Relaxed structures: GaBP2

In GaBP2, every P atom was replaced by As or Sb. Each began in the structure of GaBP2, and the atoms and the lattice relaxed within its symmetry.

GaBP2 (P3m1), relaxed in PBEsol:
{"group": "P3m1", "cell": {"a": 3.489, "c": 11.817}, "sites": [["B", "1a", 0, 0, 0.238], ["B", "1c", "2/3", "1/3", 0.0168], ["Ga", "1a", 0, 0, 0.7674], ["Ga", "1c", "2/3", "1/3", 0.4887], ["P", "1a", 0, 0, 0.4047], ["P", "1a", 0, 0, 0.9653], ["P", "1c", "2/3", "1/3", 0.1854], ["P", "1c", "2/3", "1/3", 0.6837]]}

GaBAs2 (P3m1), relaxed in PBEsol:
{"group": "P3m1", "cell": {"a": 3.658, "c": 12.328}, "sites": [["As", "1a", 0, 0, 0.4071], ["As", "1a", 0, 0, 0.9637], ["As", "1c", "2/3", "1/3", 0.1859], ["As", "1c", "2/3", "1/3", 0.684], ["B", "1a", 0, 0, 0.2387], ["B", "1c", "2/3", "1/3", 0.0158], ["Ga", "1a", 0, 0, 0.7658], ["Ga", "1c", "2/3", "1/3", 0.489]]}

GaBSb2 (P3m1), relaxed in PBEsol:
{"group": "P3m1", "cell": {"a": 3.965, "c": 13.366}, "sites": [["B", "1a", 0, 0, 0.2371], ["B", "1c", "2/3", "1/3", 0.0143], ["Ga", "1a", 0, 0, 0.7667], ["Ga", "1c", "2/3", "1/3", 0.4903], ["Sb", "1a", 0, 0, 0.408], ["Sb", "1a", 0, 0, 0.9633], ["Sb", "1c", "2/3", "1/3", 0.1857], ["Sb", "1c", "2/3", "1/3", 0.6845]]}

GaBAs2 (P3m1), held on the lattice of GaBP2, relaxed in PBEsol:
{"group": "P3m1", "cell": {"a": 3.489, "c": 11.814}, "sites": [["As", "1a", 0, 0, 0.4045], ["As", "1a", 0, 0, 0.9656], ["As", "1c", "2/3", "1/3", 0.1853], ["As", "1c", "2/3", "1/3", 0.6835], ["B", "1a", 0, 0, 0.2355], ["B", "1c", "2/3", "1/3", 0.0142], ["Ga", "1a", 0, 0, 0.7702], ["Ga", "1c", "2/3", "1/3", 0.4912]]}
